Triclinic Ga7N3Sb2As2 from first principles

Ga7N3Sb2As2 was built from Ga7N3As4 (R3; itself made from GaAs by substitution) by replacing 50% of the As by Sb in an ordered pattern.

Method
The geometry is from HSE06 (VASP, 520 eV cutoff). Values from r2SCAN (VASP) and the machine-learned potential PET-OMAD-S follow a separate relaxation.

Computing times, on virtual CPUs of a shared Intel Xeon server
Method | k-points | One run
HSE06 (VASP) | 2×2×2 | 9 min on 16 CPUs
r2SCAN (VASP) | 6×6×6 | 4 min on 16 CPUs
rMS-RPBEl (VASP) | 6×6×6 | 5.4 min on 12 CPUs
PET-OMAD-S | n/a | under 1 s on 1 CPU
One run is the wall time to compute the 14-atom cell from scratch, at fixed geometry with those k-points, plus any analysis of its bands, orbitals and charges, which differs between methods. Semilocal runs correct the energies, forces and stresses of HSE06 (VASP) for a coarse k-mesh, and a single run's time leaves them out.

Spin-orbit coupling is left out of the properties listed below, though the crystal holds Sb. The HSE06 k-mesh is coarse, which can put its gap about 0.1 eV off.

Structure
Triclinic, P1 (No. 1), with a = 6.421 Å, b = 6.450 Å, c = 6.456 Å, α = 99.4°, β = 99.3°, γ = 99.3°
N (0.811, 0.399, 0.556), (0.549, 0.805, 0.390), (0.386, 0.552, 0.807)
Ga (0.022, 0.994, 0.001), (0.811, 0.670, 0.428), (0.668, 0.444, 0.809), (0.622, 0.120, 0.370), (0.418, 0.802, 0.656), (0.351, 0.620, 0.116), (0.116, 0.353, 0.622)
Sb (0.284, 0.282, 0.285), (0.655, 0.097, 0.962)
As (0.095, 0.958, 0.648), (0.961, 0.652, 0.099)

Properties
Property | Method and value
Band gap (eV) | HSE06 gives 0.77, r2SCAN gives 0.33
Formation energy (eV/atom) | HSE06 gives −0.157, r2SCAN gives −0.187, PET-OMAD-S gives −0.134
Volume per atom (Å³) | HSE06 gives 18.25, r2SCAN gives 18.34, PET-OMAD-S gives 18.08
Bulk modulus (GPa) | PET-OMAD-S gives 89

PBEsol in the program VASP disagrees on the band gap, giving 0.00 eV. Local-orbital PBEsol in the program SIESTA disagrees on the band gap, giving 0.04 eV.

Stability
At 0 K, PET-OMAD-S finds no imaginary vibration at the zone centre. Its HSE06 energy of mixing from Ga7N3As4 and Ga7N3Sb4 in the R3 structure is +19 meV/atom.